Relaxed structures: NaYS2

In NaYS2, every Na atom was replaced by Li or Rb. Each began in the structure of NaYS2, and the atoms and the lattice relaxed within its symmetry.

NaYS2 (R3m), relaxed in r2SCAN (VASP):
{"group": "R3m", "cell": {"a": 3.941, "c": 20.681}, "sites": [["Na", "3a", 0, 0, 0.9999], ["S", "3a", 0, 0, 0.5787], ["S", "3a", 0, 0, 0.7635], ["Y", "3a", 0, 0, 0.1711]]}

NaYS2 (R3m), relaxed in PBEsol (VASP):
{"group": "R3m", "cell": {"a": 3.903, "c": 20.556}, "sites": [["Na", "3a", 0, 0, 0.9999], ["S", "3a", 0, 0, 0.2365], ["S", "3a", 0, 0, 0.4215], ["Y", "3a", 0, 0, 0.8289]]}

NaYS2 (R3m), relaxed in WC (SIESTA):
{"group": "R3m", "cell": {"a": 3.91, "c": 20.663}, "sites": [["Na", "3a", 0, 0, 0.0002], ["S", "3a", 0, 0, 0.5782], ["S", "3a", 0, 0, 0.7638], ["Y", "3a", 0, 0, 0.1711]]}

LiYS2 (R3m), unstable to distortion according to a learned potential, relaxed in PBEsol (VASP):
{"group": "R3m", "cell": {"a": 3.831, "c": 19.422}, "sites": [["Li", "3a", 0, 0, 0.9956], ["S", "3a", 0, 0, 0.5864], ["S", "3a", 0, 0, 0.7594], ["Y", "3a", 0, 0, 0.1717]]}

RbYS2 (R3m), relaxed in r2SCAN (VASP):
{"group": "R3m", "cell": {"a": 4.048, "c": 23.293}, "sites": [["Rb", "3a", 0, 0, 0.0016], ["S", "3a", 0, 0, 0.5678], ["S", "3a", 0, 0, 0.7733], ["Y", "3a", 0, 0, 0.1705]]}

RbYS2 (R3m), relaxed in PBEsol (VASP):
{"group": "R3m", "cell": {"a": 4.001, "c": 22.992}, "sites": [["Rb", "3a", 0, 0, 0.0015], ["S", "3a", 0, 0, 0.5682], ["S", "3a", 0, 0, 0.7729], ["Y", "3a", 0, 0, 0.1706]]}

RbYS2 (R3m), relaxed in TM (VASP):
{"group": "R3m", "cell": {"a": 4.014, "c": 23.183}, "sites": [["Rb", "3a", 0, 0, 0.9983], ["S", "3a", 0, 0, 0.2274], ["S", "3a", 0, 0, 0.4316], ["Y", "3a", 0, 0, 0.8295]]}

RbYS2 (R3m), relaxed in WC (SIESTA):
{"group": "R3m", "cell": {"a": 4.005, "c": 23.016}, "sites": [["Rb", "3a", 0, 0, 0.9985], ["S", "3a", 0, 0, 0.2272], ["S", "3a", 0, 0, 0.4317], ["Y", "3a", 0, 0, 0.8294]]}
